Relaxed structures: ZnPd2Cu

Biaxial strain was applied to ZnPd2Cu in the (110) plane. Positive strain is tensile. The atoms and the rest of the lattice relaxed, so that the only stress is the imposed one.

ZnPd2Cu (Fm-3m), relaxed in r2SCAN+SOC:
{"group": "Fm-3m", "cell": {"a": 6.001}, "sites": [["Cu", "4b", 0, 0, 0.5], ["Pd", "8c", 0.25, 0.25, 0.25], ["Zn", "4a", 0, 0, 0]]}

ZnPd2Cu (Fm-3m), relaxed in HSE03:
{"group": "Fm-3m", "cell": {"a": 6.043}, "sites": [["Cu", "4b", 0, 0, 0.5], ["Pd", "8c", 0.25, 0.25, 0.25], ["Zn", "4a", 0, 0, 0]]}

ZnPd2Cu (Fm-3m), -1.6% biaxial strain in the (110) plane, relaxed in r2SCAN:
{"group": "Immm", "cell": {"a": 4.175, "b": 4.301, "c": 5.905}, "sites": [["Cu", "2c", 0, 0, 0.5], ["Pd", "4j", 0, 0.5, 0.2503], ["Zn", "2a", 0, 0, 0]]}

ZnPd2Cu (Fm-3m), -1.6% biaxial strain in the (110) plane, relaxed in PBEsol:
{"group": "Immm", "cell": {"a": 4.152, "b": 4.276, "c": 5.872}, "sites": [["Cu", "2c", 0, 0, 0.5], ["Pd", "4j", 0, 0.5, 0.2502], ["Zn", "2a", 0, 0, 0]]}

ZnPd2Cu (Fm-3m), -1.6% biaxial strain in the (110) plane, relaxed in r2SCAN+SOC:
{"group": "Immm", "cell": {"a": 4.176, "b": 4.302, "c": 5.905}, "sites": [["Cu", "2c", 0, 0, 0.5], ["Pd", "4j", 0, 0.5, 0.2503], ["Zn", "2a", 0, 0, 0]]}

ZnPd2Cu (Fm-3m), -1.6% biaxial strain in the (110) plane, relaxed in HSE06:
{"group": "Immm", "cell": {"a": 4.201, "b": 4.327, "c": 5.942}, "sites": [["Cu", "2c", 0, 0, 0.5], ["Pd", "4j", 0, 0.5, 0.2503], ["Zn", "2a", 0, 0, 0]]}

ZnPd2Cu (Fm-3m), -1.6% biaxial strain in the (110) plane, relaxed in HSE03:
{"group": "Immm", "cell": {"a": 4.204, "b": 4.33, "c": 5.946}, "sites": [["Cu", "2c", 0, 0, 0.5], ["Pd", "4j", 0, 0.5, 0.2503], ["Zn", "2a", 0, 0, 0]]}

ZnPd2Cu (Fm-3m), -0.8% biaxial strain in the (110) plane, relaxed in r2SCAN:
{"group": "Immm", "cell": {"a": 4.209, "b": 4.272, "c": 5.953}, "sites": [["Cu", "2c", 0, 0, 0.5], ["Pd", "4j", 0, 0.5, 0.2502], ["Zn", "2a", 0, 0, 0]]}

ZnPd2Cu (Fm-3m), -0.8% biaxial strain in the (110) plane, relaxed in PBEsol:
{"group": "Immm", "cell": {"a": 4.186, "b": 4.248, "c": 5.92}, "sites": [["Cu", "2c", 0, 0, 0.5], ["Pd", "4j", 0, 0.5, 0.2501], ["Zn", "2a", 0, 0, 0]]}

ZnPd2Cu (Fm-3m), -0.8% biaxial strain in the (110) plane, relaxed in r2SCAN+SOC:
{"group": "Immm", "cell": {"a": 4.209, "b": 4.273, "c": 5.953}, "sites": [["Cu", "2c", 0, 0, 0.5], ["Pd", "4j", 0, 0.5, 0.2502], ["Zn", "2a", 0, 0, 0]]}

ZnPd2Cu (Fm-3m), -0.8% biaxial strain in the (110) plane, relaxed in HSE06:
{"group": "Immm", "cell": {"a": 4.236, "b": 4.298, "c": 5.99}, "sites": [["Cu", "2c", 0, 0, 0.5], ["Pd", "4j", 0, 0.5, 0.2502], ["Zn", "2a", 0, 0, 0]]}

ZnPd2Cu (Fm-3m), -0.8% biaxial strain in the (110) plane, relaxed in HSE03:
{"group": "Immm", "cell": {"a": 4.238, "b": 4.301, "c": 5.994}, "sites": [["Cu", "2c", 0, 0, 0.5], ["Pd", "4j", 0, 0.5, 0.2502], ["Zn", "2a", 0, 0, 0]]}

ZnPd2Cu (Fm-3m), +0.8% biaxial strain in the (110) plane, relaxed in r2SCAN:
{"group": "Immm", "cell": {"a": 4.215, "b": 4.277, "c": 6.049}, "sites": [["Cu", "2c", 0, 0, 0.5], ["Pd", "4j", 0, 0.5, 0.2502], ["Zn", "2a", 0, 0, 0]]}

ZnPd2Cu (Fm-3m), +0.8% biaxial strain in the (110) plane, relaxed in PBEsol:
{"group": "Immm", "cell": {"a": 4.192, "b": 4.253, "c": 6.015}, "sites": [["Cu", "2c", 0, 0, 0.5], ["Pd", "4j", 0, 0.5, 0.2502], ["Zn", "2a", 0, 0, 0]]}

ZnPd2Cu (Fm-3m), +0.8% biaxial strain in the (110) plane, relaxed in r2SCAN+SOC:
{"group": "Immm", "cell": {"a": 4.215, "b": 4.277, "c": 6.049}, "sites": [["Cu", "2c", 0, 0, 0.5], ["Pd", "4j", 0, 0.5, 0.2502], ["Zn", "2a", 0, 0, 0]]}

ZnPd2Cu (Fm-3m), +0.8% biaxial strain in the (110) plane, relaxed in HSE06:
{"group": "Immm", "cell": {"a": 4.242, "b": 4.304, "c": 6.087}, "sites": [["Cu", "2c", 0, 0, 0.5], ["Pd", "4j", 0, 0.5, 0.2502], ["Zn", "2a", 0, 0, 0]]}

ZnPd2Cu (Fm-3m), +0.8% biaxial strain in the (110) plane, relaxed in HSE03:
{"group": "Immm", "cell": {"a": 4.245, "b": 4.307, "c": 6.091}, "sites": [["Cu", "2c", 0, 0, 0.5], ["Pd", "4j", 0, 0.5, 0.2502], ["Zn", "2a", 0, 0, 0]]}

ZnPd2Cu (Fm-3m), +1.6% biaxial strain in the (110) plane, relaxed in r2SCAN:
{"group": "Immm", "cell": {"a": 4.187, "b": 4.311, "c": 6.097}, "sites": [["Cu", "2c", 0, 0, 0.5], ["Pd", "4j", 0, 0.5, 0.2504], ["Zn", "2a", 0, 0, 0]]}

ZnPd2Cu (Fm-3m), +1.6% biaxial strain in the (110) plane, relaxed in PBEsol:
{"group": "Immm", "cell": {"a": 4.164, "b": 4.287, "c": 6.063}, "sites": [["Cu", "2c", 0, 0, 0.5], ["Pd", "4j", 0, 0.5, 0.2504], ["Zn", "2a", 0, 0, 0]]}

ZnPd2Cu (Fm-3m), +1.6% biaxial strain in the (110) plane, relaxed in r2SCAN+SOC:
{"group": "Immm", "cell": {"a": 4.187, "b": 4.311, "c": 6.097}, "sites": [["Cu", "2c", 0, 0, 0.5], ["Pd", "4j", 0, 0.5, 0.2504], ["Zn", "2a", 0, 0, 0]]}

ZnPd2Cu (Fm-3m), +1.6% biaxial strain in the (110) plane, relaxed in HSE06:
{"group": "Immm", "cell": {"a": 4.216, "b": 4.338, "c": 6.135}, "sites": [["Cu", "2c", 0, 0, 0.5], ["Pd", "4j", 0, 0.5, 0.2504], ["Zn", "2a", 0, 0, 0]]}

ZnPd2Cu (Fm-3m), +1.6% biaxial strain in the (110) plane, relaxed in HSE03:
{"group": "Immm", "cell": {"a": 4.219, "b": 4.341, "c": 6.139}, "sites": [["Cu", "2c", 0, 0, 0.5], ["Pd", "4j", 0, 0.5, 0.2504], ["Zn", "2a", 0, 0, 0]]}

ZnPd2Cu (Fm-3m), +1.6% biaxial strain in the (110) plane, other dimensions held, relaxed in r2SCAN:
{"group": "Immm", "cell": {"a": 4.243, "b": 4.311, "c": 6.097}, "sites": [["Cu", "2c", 0, 0, 0.5], ["Pd", "4j", 0, 0.5, 0.2502], ["Zn", "2a", 0, 0, 0]]}

ZnPd2Cu (Fm-3m), +1.6% biaxial strain in the (110) plane, other dimensions held, relaxed in PBEsol:
{"group": "Immm", "cell": {"a": 4.219, "b": 4.287, "c": 6.063}, "sites": [["Cu", "2c", 0, 0, 0.5], ["Pd", "4j", 0, 0.5, 0.2502], ["Zn", "2a", 0, 0, 0]]}

ZnPd2Cu (Fm-3m), +1.6% biaxial strain in the (110) plane, other dimensions held, relaxed in r2SCAN+SOC:
{"group": "Immm", "cell": {"a": 4.243, "b": 4.311, "c": 6.097}, "sites": [["Cu", "2c", 0, 0, 0.5], ["Pd", "4j", 0, 0.5, 0.2502], ["Zn", "2a", 0, 0, 0]]}

ZnPd2Cu (Fm-3m), +1.6% biaxial strain in the (110) plane, other dimensions held, relaxed in HSE06:
{"group": "Immm", "cell": {"a": 4.27, "b": 4.338, "c": 6.135}, "sites": [["Cu", "2c", 0, 0, 0.5], ["Pd", "4j", 0, 0.5, 0.2502], ["Zn", "2a", 0, 0, 0]]}

ZnPd2Cu (Fm-3m), +1.6% biaxial strain in the (110) plane, other dimensions held, relaxed in HSE03:
{"group": "Immm", "cell": {"a": 4.273, "b": 4.341, "c": 6.139}, "sites": [["Cu", "2c", 0, 0, 0.5], ["Pd", "4j", 0, 0.5, 0.2502], ["Zn", "2a", 0, 0, 0]]}
